Relaxed structures: YAgAl

In YAgAl, a fraction x of the Ag atoms was replaced by Cu. Every composition used one cell of 9 atoms with 3 of these sites, and the atoms and the lattice relaxed.

Y3CuAg2Al3 (P-62m), relaxed in PBEsol (VASP):
{"group": "P-62m", "cell": {"a": 7.171, "c": 4.035}, "sites": [["Ag", "2d", "1/3", "2/3", 0.5], ["Al", "3g", 0, 0.2287, 0.5], ["Cu", "1a", 0, 0, 0], ["Y", "3f", 0, 0.5968, 0]]}

Y3Cu2AgAl3 (P-6), relaxed in PBEsol (VASP):
{"group": "P-6", "cell": {"a": 7.079, "c": 3.994}, "sites": [["Ag", "1f", "2/3", "1/3", 0.5], ["Al", "3k", 0.0027, 0.2335, 0.5], ["Cu", "1a", 0, 0, 0], ["Cu", "1d", "1/3", "2/3", 0.5], ["Y", "3j", 0.0093, 0.5951, 0]]}

YCuAl (P-62m), relaxed in r2SCAN (VASP):
{"group": "P-62m", "cell": {"a": 7.155, "c": 3.86}, "sites": [["Al", "3g", 0, 0.236, 0.5], ["Cu", "1a", 0, 0, 0], ["Cu", "2d", "1/3", "2/3", 0.5], ["Y", "3f", 0, 0.5848, 0]]}
